Relaxed structures: Pd

One point defect at a time was put into pure Pd: Pd vacancy; Pd interstitial; O interstitial. The perfect cell has 27 atoms. Its lattice was held, and the atoms relaxed.

A neutral O interstitial in Pd (Fm-3m), 27-atom cell, relaxed in PBEsol (VASP):
{"group": "Fm-3m", "cell": {"a": 11.619}, "sites": [["O", "4b", 0, 0, 0.5], ["Pd", "4a", 0, 0, 0], ["Pd", "24e", 0, 0, 0.3234], ["Pd", "32f", 0.1674, 0.1674, 0.3326], ["Pd", "48h", 0, 0.1665, 0.1665]]}
